Na2CdSnO4 (P-3m1)

This crystal was modelled from Ag2CdGeO4 (P-3m1; itself made from NaFeO2 by substitution) by replacing Ag by Cu, then replacing Ge by Sn, then replacing Cu by Na.

Method
The geometry is from PBE+D3(BJ) (Quantum ESPRESSO, 60 Ry cutoff) under symmetry constraints.

Computing times, on virtual CPUs of a shared server
Method | k-points | One run
PBE+D3(BJ) (Quantum ESPRESSO) | 14×14×4 | 3.5 min on 8 CPUs
One run is the wall time to compute the 8-atom cell from scratch, at fixed geometry with those k-points, plus any analysis of its bands, orbitals and charges, which differs between methods.

A machine-learned potential finds that this structure, once disturbed, distorts and gains at least 18 meV per atom. The density of states is a broadened average over interpolated bands, and can be 20% or more from the value at the Fermi level itself.

Structure
The crystal is trigonal (P-3m1). Its primitive cell in POSCAR format:
Na2CdSnO4
1.0
3.3231 0 0
-1.6616 2.8779 0
0 0 11.5485
O Sn Na Cd
4 1 2 1
Direct
0.6667 0.3333 0.9098
0.3333 0.6667 0.0902
0.3333 0.6667 0.3839
0.6667 0.3333 0.6161
0 0 0
0.3333 0.6667 0.7172
0.6667 0.3333 0.2828
0 0 0.5

Properties
Formation energy (eV/atom): PBE+D3(BJ) gives −1.327
Volume per atom (Å³): PBE+D3(BJ) gives 13.81
Density of states at E_F (states/eV per atom): PBE+D3(BJ) gives 0.47

It has no band gap in PBE+D3(BJ), and the states at the Fermi level are mainly O p.